Relaxed structures: ZnZrO3

In ZnZrO3, a fraction x of the Zr atoms was replaced by Hf. Every composition used one cell of 20 atoms with 4 of these sites, and the atoms and the lattice relaxed.

Zn2HfZrO6 (R3), relaxed in PBEsol (VASP):
{"group": "R3", "cell": {"a": 5.279, "c": 14.318}, "sites": [["Hf", "3a", 0, 0, 0.1486], ["O", "9b", 0.0107, 0.31, 0.245], ["O", "9b", 0.0136, 0.6995, 0.7459], ["Zn", "3a", 0, 0, 0.3668], ["Zn", "3a", 0, 0, 0.8644], ["Zr", "3a", 0, 0, 0.6473]]}
